Relaxed structures from a DFT study of Ba on Zr's site in ZrO2 (Pca21)

They can include metastable forms and reference structures, such as a clean host or a free molecule. Learned potentials proposed many of the starting structures, and made any amorphous part.

A periodic cell (BaO128Zr63, charge -1, atomic moments summing to 0.9 μB), relaxed in r2SCAN:
192
Lattice="0 10.1442 10.1948 0 10.1442 -10.1948 -10.5722 10.1442 0" pbc="T T T"
O -3.908 15.063 -8.875
O -6.513 15.398 -8.921
O -1.409 10.168 -8.79
O -9.102 20.034 -8.819
O -1.892 12.982 -8.415
O -7.193 18.069 -8.368
Zr -2.824 11.288 -7.655
Zr -8.09 16.397 -7.662
Zr -0.166 8.951 -7.639
Zr -5.458 14.035 -7.649
O -4.075 15.03 -6.356
O -6.707 15.4 -6.375
O -1.419 10.356 -6.32
O -9.351 20.069 -6.315
O -5.984 13.014 -5.851
O -0.721 7.957 -5.814
O -3.348 12.328 -5.817
O -8.628 17.399 -5.817
O -3.359 17.412 -5.814
O -5.999 18.099 -5.812
O -0.711 13.08 -5.712
O -8.546 22.399 -5.616
Zr -2.48 8.966 -5.095
Zr -5.118 11.325 -5.102
Zr -7.742 14.02 -5.122
Zr -2.498 14.024 -5.073
Zr -10.399 16.415 -5.14
Zr -5.13 16.408 -5.097
Zr -7.777 19.109 -5.09
Zr -10.401 21.483 -5.099
O -9.132 15.041 -3.865
O -1.233 5.296 -3.849
O -3.861 9.955 -3.822
O -6.496 10.314 -3.834
O -1.213 10.333 -3.801
O -3.869 15.033 -3.812
O -6.508 15.413 -3.825
O -1.22 15.396 -3.806
O -9.158 20.087 -3.792
O -3.873 20.078 -3.829
O -6.511 20.491 -3.815
O -9.149 25.174 -3.8
O -1.946 7.968 -3.258
O -4.565 12.327 -3.274
O -7.169 13.011 -3.345
O -9.871 17.403 -3.29
O -4.587 17.404 -3.263
O -7.233 18.122 -3.258
O -1.919 18.056 -3.333
O -1.96 13.039 -3.226
O -9.891 22.459 -3.212
O -7.227 23.202 -3.21
Zr -0.114 3.954 -2.693
Zr -2.85 6.289 -2.579
Zr -5.449 8.977 -2.553
Zr -8.067 11.311 -2.576
Zr -5.434 14.031 -2.56
Zr -8.086 16.41 -2.563
Zr -2.799 16.393 -2.56
Zr -8.104 21.475 -2.556
Zr -0.155 8.958 -2.546
Zr -2.793 11.317 -2.542
Zr -0.166 14.032 -2.54
Zr -5.462 19.106 -2.547
O -1.609 20.267 -1.396
O -1.446 5.355 -1.26
O -4.051 9.945 -1.273
O -1.416 10.322 -1.264
O -6.649 10.374 -1.278
O -4.046 15.018 -1.275
O -9.33 15.1 -1.339
O -6.682 15.429 -1.288
O -1.425 15.403 -1.265
O -9.362 20.1 -1.265
O -4.147 20.131 -1.271
O -6.742 20.477 -1.268
O -9.357 25.159 -1.263
O -8.443 12.466 -0.901
O -0.726 3.477 -0.739
O -3.363 7.261 -0.729
O -0.708 7.945 -0.707
O -6.004 7.968 -0.743
O -3.317 12.303 -0.701
O -0.7 13.029 -0.704
O -5.891 13.088 -0.695
O -8.644 17.416 -0.722
O -3.368 17.385 -0.746
O -5.998 18.1 -0.707
O -0.692 18.078 -0.709
O -8.626 22.466 -0.699
O -3.253 22.459 -0.711
O -5.962 23.183 -0.709
O -8.609 27.494 -0.662
Zr -5.162 6.291 0.004
Zr -7.79 8.994 -0.011
Zr -2.481 8.963 -0.007
Zr -5.117 11.335 -0.002
Ba -10.565 11.516 -0.013
Zr -2.478 14.025 -0.005
Zr -7.727 14.061 -0.023
Zr -10.409 16.375 0.003
Zr -5.119 16.389 -0.011
Zr -7.778 19.104 -0.01
Zr -2.53 19.059 0.021
Zr -10.412 21.47 -0.006
Zr -5.146 21.465 0
Zr -7.77 24.175 -0.007
Zr -10.413 26.535 0.014
Zr -2.612 3.945 0.052
O -1.284 5.305 1.302
O -3.859 9.956 1.271
O -6.496 10.325 1.273
O -1.219 10.331 1.27
O -9.174 14.995 1.267
O -3.874 15.007 1.275
O -6.506 15.426 1.288
O -1.214 15.356 1.276
O -9.158 20.089 1.269
O -3.944 20.075 1.272
O -6.527 20.484 1.276
O -9.142 25.145 1.281
O -4.573 7.28 1.816
O -1.948 7.98 1.839
O -7.214 13.014 1.806
O -1.94 13.015 1.844
O -9.87 17.384 1.829
O -4.582 17.394 1.824
O -1.914 17.972 1.806
O -7.241 18.099 1.838
O -9.87 22.458 1.835
O -4.55 22.502 1.797
O -7.218 23.164 1.825
O -4.578 12.32 1.855
O -9.873 27.513 1.863
O -9.818 12.358 2.289
Zr -5.456 8.965 2.54
Zr -0.16 8.956 2.529
Zr -2.806 11.317 2.541
Zr -5.466 14.019 2.541
Zr -0.157 14.021 2.547
Zr -8.101 16.384 2.547
Zr -5.469 19.088 2.535
Zr -8.096 21.462 2.535
Zr -0.198 3.92 2.612
Zr -2.811 6.284 2.566
Zr -8.092 11.318 2.599
Zr -2.812 16.36 2.551
O -4.062 9.951 3.821
O -6.695 10.317 3.839
O -1.411 10.33 3.812
O -4.079 15.002 3.837
O -6.715 15.397 3.828
O -1.426 15.389 3.822
O -9.351 20.093 3.797
O -4.068 20.088 3.823
O -6.711 20.471 3.823
O -9.354 25.168 3.814
O -1.443 5.269 3.856
O -9.348 15.028 3.851
O -0.702 7.947 4.354
O -3.337 12.311 4.397
O -5.986 13.025 4.382
O -0.7 13.04 4.4
O -8.641 17.4 4.374
O -3.35 17.392 4.391
O -5.995 18.089 4.371
O -8.638 22.475 4.36
Zr -2.467 8.958 5.087
Zr -5.128 11.316 5.086
Zr -7.766 14.031 5.128
Zr -2.488 14.018 5.095
Zr -10.415 16.405 5.12
Zr -5.132 16.39 5.08
Zr -7.774 19.098 5.085
Zr -10.41 21.454 5.072
O -1.219 10.339 6.349
O -9.16 20.121 6.309
O -3.868 15.023 6.383
O -6.503 15.409 6.378
O -4.592 12.332 6.923
O -1.918 13.032 6.936
O -9.862 17.398 6.934
O -4.592 17.405 6.919
O -7.225 18.1 6.92
O -9.875 22.484 6.931
Zr -2.832 11.308 7.607
Zr -5.456 14.036 7.645
Zr -0.16 8.961 7.657
Zr -8.095 16.41 7.668
O -9.197 19.951 8.812
O -4.092 15.044 8.943
O -6.711 15.403 8.927

A periodic cell (BaO128Zr63, charge +1, atomic moments summing to 0.9 μB), relaxed in r2SCAN:
192
Lattice="0 10.1442 10.1948 0 10.1442 -10.1948 -10.5722 10.1442 0" pbc="T T T"
O -1.369 10.236 -8.861
O -6.553 15.419 -8.917
O -9.132 20.095 -8.858
O -4.005 15.151 -8.806
O -1.814 12.923 -8.37
O -7.221 18.098 -8.362
Zr -0.157 8.994 -7.685
Zr -8.114 16.419 -7.669
Zr -2.806 11.238 -7.641
Zr -5.505 14.079 -7.624
O -6.715 15.416 -6.373
O -1.415 10.349 -6.344
O -4.083 15.034 -6.329
O -9.356 20.09 -6.338
O -3.371 12.338 -5.865
O -5.995 13.011 -5.863
O -0.718 7.973 -5.828
O -8.641 17.409 -5.814
O -3.371 17.423 -5.804
O -6.008 18.112 -5.803
O -0.718 13.076 -5.71
O -8.568 22.413 -5.627
Zr -10.415 16.439 -5.154
Zr -2.476 8.95 -5.097
Zr -5.113 11.326 -5.105
Zr -7.752 14.024 -5.13
Zr -2.509 14.023 -5.068
Zr -5.134 16.422 -5.09
Zr -7.789 19.124 -5.104
Zr -10.404 21.483 -5.091
O -1.257 5.302 -3.858
O -9.143 15.035 -3.862
O -3.87 9.951 -3.827
O -6.496 10.312 -3.841
O -1.226 10.322 -3.811
O -3.88 15.032 -3.797
O -6.522 15.407 -3.83
O -1.23 15.387 -3.791
O -9.173 20.074 -3.799
O -3.885 20.065 -3.848
O -6.525 20.475 -3.817
O -9.153 25.171 -3.782
O -1.957 7.945 -3.264
O -4.573 12.333 -3.293
O -7.183 13.008 -3.343
O -9.885 17.373 -3.267
O -7.253 18.093 -3.257
O -1.924 18.053 -3.327
O -1.968 13.024 -3.236
O -4.599 17.387 -3.247
O -9.899 22.448 -3.206
O -7.227 23.189 -3.21
Zr -0.109 3.955 -2.777
Zr -2.884 6.273 -2.561
Zr -0.171 8.947 -2.557
Zr -5.455 8.956 -2.556
Zr -8.021 11.263 -2.613
Zr -5.446 14.049 -2.602
Zr -8.103 16.406 -2.554
Zr -5.477 19.089 -2.563
Zr -8.115 21.471 -2.562
Zr -2.801 11.312 -2.548
Zr -0.176 14.024 -2.531
Zr -2.797 16.401 -2.55
O -1.577 20.31 -1.395
O -1.299 5.255 -1.254
O -4.039 9.915 -1.279
O -6.634 10.338 -1.297
O -1.424 10.302 -1.266
O -9.349 14.954 -1.268
O -4.09 14.982 -1.254
O -6.684 15.429 -1.282
O -1.443 15.39 -1.256
O -9.368 20.065 -1.259
O -4.138 20.071 -1.291
O -6.745 20.467 -1.275
O -9.366 25.157 -1.254
O -1.178 3.83 -0.898
O -8.219 12.397 -0.786
O -3.272 22.37 -0.77
O -3.367 7.24 -0.737
O -0.739 7.873 -0.741
O -6.016 7.97 -0.744
O -3.394 12.32 -0.719
O -6.018 13.018 -0.722
O -0.736 13.008 -0.703
O -8.646 17.36 -0.696
O -3.358 17.376 -0.73
O -6.016 18.1 -0.703
O -0.708 18.085 -0.714
O -8.632 22.456 -0.701
O -5.963 23.167 -0.715
O -8.625 27.518 -0.674
Ba -0.005 1.556 -0.091
Zr -5.157 21.419 -0.054
Zr -5.18 6.305 0.003
Zr -2.481 8.944 -0.008
Zr -7.819 9.01 -0.006
Zr -5.101 11.252 0.006
Zr -2.494 14.026 0.011
Zr -5.103 16.409 -0.01
Zr -7.784 19.096 -0.008
Zr -2.509 19.085 0.001
Zr -10.411 21.464 -0.006
Zr -7.775 24.172 -0.006
Zr -10.42 26.538 0.009
Zr -7.725 14.178 0.053
Zr -10.394 16.393 0.078
Zr -2.911 3.698 0.358
O -1.338 5.262 1.309
O -3.867 9.96 1.259
O -6.514 10.338 1.27
O -1.226 10.332 1.265
O -9.174 15.033 1.32
O -3.871 15.025 1.289
O -6.499 15.445 1.295
O -1.223 15.377 1.276
O -9.156 20.089 1.274
O -3.945 20.117 1.272
O -6.518 20.495 1.273
O -9.156 25.148 1.282
O -4.381 22.698 1.6
O -4.573 7.328 1.808
O -1.94 7.984 1.834
O -4.581 12.328 1.82
O -7.205 13.062 1.844
O -4.58 17.412 1.818
O -1.931 18.038 1.815
O -7.25 18.115 1.85
O -9.862 22.465 1.837
O -7.187 23.155 1.828
O -9.882 27.538 1.844
O -1.94 13.023 1.852
O -9.878 17.397 1.857
O -9.794 12.422 2.225
Zr -0.163 8.985 2.542
Zr -2.814 11.324 2.539
Zr -0.156 14.033 2.544
Zr -2.804 16.389 2.549
Zr -5.471 19.089 2.535
Zr -8.101 21.464 2.54
Zr -2.811 6.318 2.587
Zr -5.477 8.975 2.55
Zr -8.103 11.345 2.581
Zr -5.452 14.014 2.561
Zr -8.091 16.418 2.607
Zr -0.19 3.954 2.659
O -4.063 9.959 3.809
O -6.707 10.338 3.837
O -1.404 10.352 3.815
O -4.073 15.018 3.844
O -6.712 15.402 3.844
O -1.426 15.398 3.814
O -9.35 20.105 3.805
O -4.066 20.092 3.815
O -6.703 20.477 3.821
O -9.354 25.18 3.816
O -1.456 5.282 3.879
O -9.354 15.051 3.886
O -0.71 7.954 4.351
O -3.347 12.318 4.378
O -5.983 13.034 4.394
O -0.675 13.061 4.425
O -8.648 17.409 4.397
O -3.358 17.395 4.392
O -5.997 18.084 4.364
O -8.641 22.473 4.384
Zr -2.463 8.963 5.085
Zr -5.14 11.314 5.082
Zr -7.767 14.029 5.143
Zr -2.494 14.023 5.078
Zr -5.138 16.38 5.084
Zr -7.766 19.1 5.079
Zr -10.415 21.457 5.082
Zr -10.431 16.419 5.154
O -1.209 10.318 6.343
O -9.148 20.118 6.31
O -3.87 15.006 6.4
O -6.502 15.404 6.39
O -4.59 12.32 6.919
O -1.882 12.992 6.876
O -4.583 17.379 6.931
O -7.219 18.097 6.912
O -9.866 17.404 6.952
O -9.854 22.456 7.038
Zr -2.83 11.289 7.564
Zr -0.153 8.974 7.677
Zr -5.448 14.028 7.656
Zr -8.096 16.409 7.673
O -9.213 20.017 8.819
O -6.714 15.395 8.933
O -4.076 15.015 8.988

A periodic cell (BaO128Zr63, charge +3, atomic moments summing to 0.9 μB), relaxed in r2SCAN:
192
Lattice="0 10.1442 10.1948 0 10.1442 -10.1948 -10.5722 10.1442 0" pbc="T T T"
O -1.368 10.258 -8.866
O -6.545 15.443 -8.911
O -9.185 20.058 -8.85
O -4.01 15.17 -8.803
O -1.72 12.935 -8.407
O -7.226 18.135 -8.335
Zr -0.166 8.984 -7.691
Zr -8.102 16.424 -7.661
Zr -2.78 11.258 -7.64
Zr -5.501 14.097 -7.611
O -6.704 15.422 -6.364
O -1.4 10.352 -6.339
O -4.067 15.041 -6.323
O -9.347 20.103 -6.343
O -3.359 12.35 -5.861
O -0.691 13.051 -5.86
O -0.71 7.975 -5.823
O -5.991 13.022 -5.833
O -8.63 17.405 -5.787
O -3.364 17.419 -5.789
O -5.993 18.11 -5.795
O -8.624 22.36 -5.546
Zr -10.413 16.44 -5.154
Zr -2.468 8.961 -5.086
Zr -5.091 11.332 -5.114
Zr -7.745 14.026 -5.117
Zr -2.494 14.029 -5.075
Zr -5.131 16.413 -5.074
Zr -7.776 19.102 -5.065
Zr -10.433 21.488 -5.039
O -1.261 5.305 -3.861
O -6.497 10.318 -3.856
O -9.153 15.035 -3.87
O -3.872 9.961 -3.821
O -1.239 10.312 -3.789
O -3.875 15.009 -3.788
O -6.517 15.375 -3.822
O -1.222 15.373 -3.809
O -9.173 20.058 -3.786
O -3.868 20.058 -3.843
O -6.506 20.462 -3.795
O -9.142 25.153 -3.815
O -4.604 12.331 -3.266
O -1.943 13.002 -3.293
O -1.899 18.042 -3.333
O -7.234 18.086 -3.252
O -1.951 7.944 -3.249
O -7.242 13.026 -3.232
O -9.883 17.367 -3.243
O -4.592 17.381 -3.236
O -9.923 22.429 -3.158
O -7.224 23.193 -3.225
Zr -0.114 3.954 -2.785
Zr -8.015 11.191 -2.707
Zr -8.101 16.413 -2.592
Zr -2.794 16.388 -2.56
Zr -8.107 21.486 -2.563
Zr -2.876 6.28 -2.548
Zr -5.453 8.965 -2.533
Zr -0.173 8.953 -2.541
Zr -2.813 11.322 -2.538
Zr -5.453 14.036 -2.548
Zr -0.157 14.035 -2.527
Zr -5.46 19.085 -2.535
O -1.59 20.278 -1.414
O -1.234 5.311 -1.272
O -4.071 9.959 -1.266
O -1.435 10.323 -1.258
O -6.692 10.407 -1.28
O -9.277 14.871 -1.285
O -1.426 15.401 -1.266
O -6.627 15.527 -1.306
O -4.132 20.091 -1.285
O -6.741 20.482 -1.268
O -9.341 25.172 -1.266
O -4.078 14.989 -1.236
O -9.362 20.065 -1.247
O -1.165 3.89 -0.892
O -3.234 22.371 -0.759
O -3.361 7.263 -0.728
O -0.733 7.918 -0.706
O -6.012 8.018 -0.711
O -3.433 12.369 -0.731
O -0.738 13.023 -0.698
O -8.626 17.334 -0.694
O -3.352 17.387 -0.738
O -5.995 18.134 -0.671
O -0.689 18.1 -0.698
O -8.622 22.468 -0.69
O -5.941 23.186 -0.713
O -8.621 27.556 -0.692
O -6.261 13.01 -0.627
Ba -0.091 1.565 -0.171
Zr -5.172 6.317 -0.01
Zr -7.838 9.024 0.007
Zr -2.506 8.982 0.004
Zr -5.135 11.336 0.001
Zr -2.477 14.044 0.014
Zr -7.713 14.33 -0.018
Zr -5.066 16.441 -0.002
Zr -7.775 19.114 -0.004
Zr -2.511 19.093 0.007
Zr -5.151 21.433 -0.047
Zr -10.402 21.478 -0.009
Zr -7.757 24.182 -0.006
Zr -10.399 26.542 0.007
Zr -10.374 16.458 0.08
Zr -2.917 3.717 0.353
O -8.495 12.528 0.921
O -1.353 5.324 1.303
O -3.894 10.008 1.261
O -6.535 10.392 1.311
O -1.234 10.366 1.267
O -9.168 15.089 1.321
O -3.839 15.07 1.301
O -6.515 15.348 1.294
O -1.205 15.392 1.276
O -9.152 20.102 1.276
O -3.937 20.135 1.278
O -6.516 20.504 1.272
O -9.141 25.152 1.277
O -4.335 22.726 1.608
O -4.573 7.349 1.802
O -4.625 12.381 1.822
O -4.578 17.412 1.836
O -1.926 18.057 1.811
O -7.169 23.164 1.837
O -1.96 8.03 1.853
O -1.951 13.047 1.872
O -9.882 17.424 1.864
O -7.234 18.109 1.852
O -9.858 22.473 1.856
O -9.877 27.52 1.862
O -9.557 12.584 1.952
Zr -0.165 9.014 2.535
Zr -2.815 11.34 2.539
Zr -0.142 14.047 2.544
Zr -5.451 19.112 2.535
Zr -8.095 21.474 2.543
Zr -0.24 4.103 2.62
Zr -2.838 6.363 2.586
Zr -5.464 8.981 2.551
Zr -5.317 14.1 2.627
Zr -8.074 16.438 2.629
Zr -2.764 16.418 2.567
Zr -8.068 11.207 2.663
O -7.16 13.15 2.84
O -4.034 9.95 3.815
O -1.392 10.377 3.814
O -1.398 15.405 3.818
O -9.34 20.111 3.798
O -4.039 20.109 3.809
O -6.684 20.497 3.81
O -9.33 25.175 3.816
O -1.436 5.309 3.861
O -6.66 10.339 3.885
O -4.013 15.048 3.879
O -9.347 15.066 3.866
O -6.632 15.513 3.855
O -0.693 7.968 4.35
O -3.343 12.327 4.38
O -8.634 17.409 4.407
O -3.343 17.41 4.407
O -5.965 18.136 4.387
O -8.621 22.451 4.442
O -5.87 13.106 4.538
O -0.65 13.077 4.456
Zr -2.432 8.954 5.082
Zr -5.087 11.256 5.126
Zr -7.758 14.015 5.062
Zr -2.469 14.031 5.095
Zr -5.129 16.42 5.114
Zr -7.741 19.096 5.053
Zr -10.42 21.453 5.076
Zr -10.417 16.433 5.169
O -1.194 10.315 6.348
O -9.151 20.089 6.287
O -3.869 15.015 6.413
O -6.511 15.407 6.384
O -4.574 12.316 6.93
O -1.861 12.99 6.887
O -7.218 18.116 6.921
O -9.857 17.389 6.959
O -4.589 17.393 6.968
O -9.835 22.438 7.134
Zr -2.823 11.293 7.568
Zr -5.453 14.036 7.638
Zr -8.08 16.394 7.648
Zr -0.149 8.955 7.684
O -9.207 20.122 8.816
O -6.69 15.418 8.93
O -4.049 15.019 8.993

A periodic cell (BaO64Zr31, charge +4), relaxed in HSE06:
96
Lattice="10.5722 0 0 5.2861 -10.1442 0 5.2861 0 -10.1948" pbc="T T T"
Zr 10.768 -3.844 -10.161
Zr 18.252 -6.442 -9.903
O 12.747 -7.726 -9.18
O 11.905 -0.111 -8.953
O 19.743 -10.057 -8.903
O 14.626 -9.886 -8.931
O 11.988 -5.196 -8.909
O 17.25 -5.078 -8.851
O 14.628 -4.991 -8.943
O 9.279 -4.827 -8.909
O 6.672 -0.227 -8.908
O 16.786 -7.646 -8.676
O 8.852 -7.383 -8.468
O 5.997 -2.851 -8.381
O 11.29 -2.842 -8.413
O 13.927 -2.291 -8.437
O 8.632 -2.105 -8.396
O 11.683 -7.68 -8.21
Zr 18.36 -9.032 -7.665
Zr 5.094 -1.16 -7.738
Zr 10.402 -1.181 -7.701
Zr 13.056 -9.178 -7.563
Zr 10.334 -6.064 -7.617
Zr 15.859 -6.071 -7.627
Zr 13.058 -3.865 -7.602
Zr 7.804 -3.741 -7.621
O 14.317 -7.416 -7.214
O 9.15 -9.955 -6.384
O 9.138 -4.883 -6.362
O 14.47 -4.892 -6.393
O 6.496 -0.216 -6.39
O 11.826 -0.223 -6.436
O 14.498 -10.015 -6.346
O 11.764 -5.257 -6.335
O 6.543 -5.224 -6.339
O 15.081 -7.357 -5.993
O 17.689 -7.936 -5.884
O 9.843 -7.297 -5.922
O 9.851 -2.251 -5.905
O 4.567 -2.209 -5.904
O 7.209 -2.872 -5.806
O 12.484 -2.921 -5.824
O 12.501 -8.076 -5.623
Zr 13.426 -1.266 -5.172
Zr 16.08 -9.142 -5.095
Zr 10.727 -8.973 -5.109
Zr 8.132 -6.317 -5.108
Zr 13.285 -6.267 -5.119
Zr 10.699 -3.871 -5.065
Zr 5.429 -3.845 -5.127
Zr 8.118 -1.234 -5.075
O 9.361 -10.059 -3.862
O 14.685 -10.036 -3.851
O 6.712 -5.281 -3.879
O 14.605 -4.921 -3.902
O 12.017 -0.247 -3.945
O 11.988 -5.308 -3.786
O 9.358 -4.978 -3.838
O 6.699 -0.259 -3.843
O 14.038 -7.354 -3.411
O 8.638 -7.341 -3.324
O 5.991 -2.941 -3.284
O 11.279 -2.915 -3.26
O 3.355 -2.266 -3.334
O 8.693 -2.288 -3.349
O 6.051 -8.022 -3.204
O 11.218 -7.999 -3.241
Zr 5.181 -6.235 -2.812
Zr 7.869 -9.143 -2.74
Zr 13.013 -9.004 -2.68
Zr 7.773 -3.902 -2.622
Zr 12.976 -3.873 -2.573
Zr 5.125 -1.265 -2.552
Zr 10.397 -6.284 -2.545
Zr 10.403 -1.189 -2.495
O 14.24 -10.12 -1.43
O 1.366 -0.18 -1.425
O 9.149 -9.943 -1.304
O 6.581 -5.464 -1.315
O 4.039 -4.904 -1.294
O 9.228 -4.772 -1.328
O 6.424 -0.251 -1.285
O 11.771 -5.306 -1.206
O 12.495 -8.021 -0.85
O 4.123 -6.3 -0.947
O 7.212 -2.97 -0.775
O 1.915 -2.881 -0.772
O 4.516 -2.248 -0.758
O 9.593 -7.307 -0.711
O 9.87 -2.133 -0.706
Zr 10.712 -9.006 -0.092
Ba 5.255 -8.613 -0.146
Zr 8.139 -5.975 -0.07
Zr 10.756 -3.794 -0.018
Zr 8.03 -1.199 -0.025
Zr 2.74 -1.123 -0.041

A periodic cell (BaO64Zr31, charge +3, net moment 1 μB), relaxed in HSE06:
96
Lattice="10.5722 0 0 5.2861 -10.1442 0 5.2861 0 -10.1948" pbc="T T T"
Zr 10.767 -3.852 -10.169
Zr 18.24 -6.447 -9.884
O 12.655 -7.763 -9.272
O 11.902 -0.141 -8.964
O 19.741 -10.068 -8.909
O 14.627 -9.884 -8.93
O 11.979 -5.208 -8.918
O 14.625 -5.01 -8.936
O 9.263 -4.831 -8.915
O 6.676 -0.228 -8.914
O 17.215 -5.113 -8.827
O 16.766 -7.684 -8.65
O 8.841 -7.38 -8.456
O 11.289 -2.854 -8.41
O 6.004 -2.847 -8.391
O 13.94 -2.298 -8.438
O 8.634 -2.113 -8.384
O 11.623 -7.714 -8.268
Zr 18.352 -9.045 -7.673
Zr 5.11 -1.151 -7.737
Zr 10.404 -1.183 -7.692
Zr 13.076 -9.13 -7.582
Zr 10.347 -6.064 -7.625
Zr 13.068 -3.879 -7.616
Zr 7.788 -3.762 -7.63
Zr 15.817 -6.151 -7.533
O 14.091 -7.258 -7.383
O 9.161 -9.952 -6.394
O 14.506 -9.979 -6.358
O 11.8 -5.264 -6.356
O 9.166 -4.87 -6.37
O 14.51 -4.819 -6.393
O 6.509 -0.197 -6.405
O 11.82 -0.198 -6.444
O 6.577 -5.215 -6.339
O 17.768 -7.952 -5.894
O 9.881 -7.28 -5.917
O 4.589 -2.177 -5.878
O 9.869 -2.232 -5.887
O 7.217 -2.859 -5.815
O 12.494 -2.909 -5.839
O 12.519 -8.1 -5.591
O 15.295 -7.186 -5.642
Zr 13.376 -6.315 -5.17
Zr 13.418 -1.25 -5.175
Zr 16.057 -9.06 -5.102
Zr 10.728 -8.978 -5.113
Zr 8.138 -6.307 -5.12
Zr 10.727 -3.886 -5.082
Zr 5.441 -3.84 -5.132
Zr 8.128 -1.215 -5.093
O 12.015 -0.22 -3.953
O 9.357 -10.054 -3.866
O 14.68 -10.016 -3.86
O 6.718 -5.279 -3.88
O 14.593 -4.892 -3.896
O 6.69 -0.272 -3.853
O 11.99 -5.321 -3.81
O 9.363 -4.968 -3.846
O 8.682 -2.281 -3.353
O 8.636 -7.336 -3.334
O 13.986 -7.331 -3.326
O 5.989 -2.947 -3.268
O 11.283 -2.922 -3.274
O 3.339 -2.257 -3.328
O 11.196 -8.024 -3.218
O 6.049 -8.031 -3.126
Zr 5.166 -6.236 -2.828
Zr 7.86 -9.143 -2.734
Zr 12.998 -9.008 -2.679
Zr 10.403 -6.284 -2.565
Zr 7.776 -3.909 -2.623
Zr 12.978 -3.899 -2.594
Zr 5.113 -1.27 -2.561
Zr 10.4 -1.196 -2.52
O 1.355 -0.207 -1.429
O 8.938 -0.011 -1.446
O 9.136 -9.957 -1.301
O 6.585 -5.46 -1.319
O 4.045 -4.904 -1.304
O 9.231 -4.789 -1.332
O 6.415 -0.26 -1.294
O 11.776 -5.322 -1.211
O 4.125 -6.289 -0.931
O 12.505 -8.046 -0.819
O 7.219 -2.983 -0.767
O 1.922 -2.908 -0.765
O 4.522 -2.251 -0.753
O 9.593 -7.322 -0.715
O 9.875 -2.155 -0.72
Ba 5.208 -8.625 -0.19
Zr 10.707 -9.018 -0.093
Zr 8.144 -5.992 -0.062
Zr 10.755 -3.818 -0.008
Zr 8.033 -1.217 -0.027
Zr 2.727 -1.141 -0.036

A periodic cell (BaO64Zr31, charge +2), relaxed in HSE06:
96
Lattice="10.5722 0 0 5.2861 -10.1442 0 5.2861 0 -10.1948" pbc="T T T"
Zr 15.999 -3.841 -10.172
Zr 13.325 -1.199 -10.185
Zr 10.814 -3.942 -10.113
Zr 18.216 -6.456 -9.834
O 6.5 -0.331 -9.751
O 14.603 -9.949 -8.915
O 11.995 -5.313 -8.896
O 9.261 -4.905 -8.883
O 14.632 -4.866 -8.897
O 11.895 -0.18 -8.886
O 19.739 -10.078 -8.819
O 17.159 -5.136 -8.795
O 16.787 -7.734 -8.589
O 8.768 -7.379 -8.367
O 14.043 -7.258 -8.393
O 6.016 -2.799 -8.368
O 13.887 -2.296 -8.389
O 8.659 -2.159 -8.363
O 11.274 -2.91 -8.334
O 11.415 -7.924 -8.047
Zr 18.33 -9.042 -7.603
Zr 10.413 -6.227 -7.57
Zr 15.675 -6.195 -7.595
Zr 13.039 -3.923 -7.599
Zr 7.783 -3.839 -7.614
Zr 4.975 -1.241 -7.627
Zr 10.409 -1.179 -7.619
Zr 13.134 -8.823 -7.539
O 6.536 -0.194 -6.622
O 14.492 -9.966 -6.355
O 14.436 -4.913 -6.353
O 9.129 -9.969 -6.305
O 11.799 -5.278 -6.309
O 6.523 -5.232 -6.334
O 9.157 -4.884 -6.341
O 11.795 -0.188 -6.295
O 7.21 -7.941 -5.83
O 9.883 -7.259 -5.776
O 15.165 -7.298 -5.845
O 7.21 -2.853 -5.834
O 12.503 -2.886 -5.775
O 4.529 -2.19 -5.818
O 9.86 -2.222 -5.843
O 12.605 -8.034 -5.671
Zr 10.738 -8.989 -5.165
Zr 8.135 -6.267 -5.102
Zr 10.734 -3.889 -5.072
Zr 5.477 -3.846 -5.112
Zr 8.125 -1.186 -5.15
Zr 16.039 -8.956 -5.035
Zr 13.398 -6.269 -5.04
Zr 13.342 -1.188 -5.002
O 14.645 -4.876 -3.851
O 6.699 -0.232 -3.93
O 9.389 -9.977 -3.825
O 14.644 -9.991 -3.849
O 12.018 -5.278 -3.77
O 6.754 -5.236 -3.841
O 9.382 -4.907 -3.804
O 11.995 -0.189 -3.64
O 11.289 -7.982 -3.292
O 8.684 -7.271 -3.305
O 14.029 -7.32 -3.306
O 6.029 -2.905 -3.301
O 8.674 -2.238 -3.342
O 6.031 -7.934 -3.223
O 11.288 -2.902 -3.246
O 3.355 -2.214 -3.239
Zr 13.022 -8.997 -2.658
Zr 5.224 -6.166 -2.747
Zr 5.153 -1.212 -2.6
Zr 7.862 -8.89 -2.502
Zr 10.457 -6.268 -2.549
Zr 7.801 -3.895 -2.529
Zr 12.975 -3.867 -2.531
Zr 10.312 -1.222 -2.518
O 8.973 -0.007 -1.407
O 9.191 -10.017 -1.286
O 6.535 -5.312 -1.282
O 9.187 -4.9 -1.274
O 4.025 -4.817 -1.261
O 6.45 -0.235 -1.295
O 11.808 -5.282 -1.202
O 1.271 -0.341 -1.027
O 4.05 -6.21 -0.942
O 12.622 -8.087 -0.767
O 7.425 -7.883 -0.805
O 4.636 -2.313 -0.786
O 9.98 -7.274 -0.746
O 1.955 -2.949 -0.715
O 7.231 -2.933 -0.716
O 9.815 -2.228 -0.744
Ba 5.08 -8.46 -0.117
Zr 10.722 -9.016 -0.04
Zr 8.178 -6.24 -0.014
Zr 2.995 -1.319 -0.038
